Computed properties of Ge4SeSTe2 (I-4)

This crystal was built from Cd2SeTe (I-42d) by replacing 50% of the Se by S in an ordered pattern, then replacing Cd by Ge.

The geometry is from r2SCAN (VASP, 500 eV cutoff) under symmetry constraints. Values from PBEsol (VASP) and the machine-learned potential SevenNet-l3i5 follow a separate relaxation.

Computing times, on virtual CPUs of a shared Intel Xeon server
Method | k-points | One run
r2SCAN (VASP) | 8×8×8 | 2.4 min on 16 CPUs
PBEsol (VASP) | 8×8×8 | 2.8 min on 2 CPUs
HSE06 (VASP) | 5×5×5 | 51 min on 16 CPUs
SevenNet-l3i5 | n/a | under 1 s on 1 CPU
One run is the wall time to compute the 8-atom cell from scratch, at fixed geometry with those k-points, plus any analysis of its bands, orbitals and charges, which differs between methods.

The cell's proportions changed by 86% as it relaxed. A machine-learned potential finds that this structure, once disturbed, distorts and gains at least 191 meV per atom. The formation energy's elemental references include the S8 molecule. The density of states is a broadened average over interpolated bands, and can be 20% or more from the value at the Fermi level itself.

data_Ge4SeSTe2
_symmetry_space_group_name_H-M 'I-4'
_symmetry_Int_Tables_number 82
_cell_length_a 7.189
_cell_length_b 7.189
_cell_length_c 8.26
_cell_angle_alpha 90
_cell_angle_beta 90
_cell_angle_gamma 90
loop_
_atom_site_label
_atom_site_fract_x
_atom_site_fract_y
_atom_site_fract_z
S1 0.5 0 0.25
Se1 0 0 0.5
Ge1 0.2557 0.223 0.363
Te1 0 0.5 0.25
Te2 0 0 0

Property | Method and value
Formation energy (eV/atom) | r2SCAN gives 0.169, PBEsol gives 0.086, SevenNet-l3i5 gives 0.016
Volume per atom (Å³) | r2SCAN gives 26.68, PBEsol gives 24.71, SevenNet-l3i5 gives 27.28
Density of states at E_F (states/eV per atom) | r2SCAN gives 0.36, PBEsol gives 0.38

It has no band gap in r2SCAN.

At 0 K, SevenNet-l3i5 finds it unstable, with imaginary vibration at the zone centre (down to 78i cm⁻¹). In r2SCAN it is unstable against its elements.